Crystal record: Ta2ZrN3 (P-6)

This crystal was modelled from Ta2NbN3 (P-6; itself made from TaN by substitution) by replacing Nb by Zr.

Structure relaxed by PBE in the program VASP. Relaxed separately: the machine-learned potential PET-OMat-S.

Computing times, on virtual CPUs of a shared server
Method | k-points | One run
PBE (VASP) | 8×8×12 | 2 min on 1 CPU
MS2 (VASP) | 8×8×12 | 4 min on 2 CPUs
PET-OMat-S | n/a | under 1 s on 1 CPU
One run is the wall time to compute the 6-atom cell from scratch, at fixed geometry with those k-points, plus any analysis of its bands, orbitals and charges, which differs between methods.

The density of states is a broadened average over interpolated bands, and can be 20% or more from the value at the Fermi level itself.

Method | Formation energy (eV/atom) | Volume per atom (Å³) | Bulk modulus (GPa) | Density of states at E_F (states/eV per atom)
PBE | −1.329 | 12.13 | n/a | 0.23
PET-OMat-S | −1.346 | 12.09 | 269 | n/a

It has no band gap in PBE, and the states at the Fermi level are mainly Ta d and Zr d.

At 0 K, PET-OMat-S finds no imaginary vibration in a supercell of 48 atoms.

The crystal is hexagonal (P-6). Its primitive cell in POSCAR format:
Ta2ZrN3
1.0
2.6589 -4.6053 0
2.6589 4.6053 0
0 0 2.9725
N Zr Ta
3 1 2
Direct
0.3787 0.9875 0
0.6088 0.6213 0
0.0125 0.3912 0
0.6667 0.3333 0.5
0 0 0
0.3333 0.6667 0.5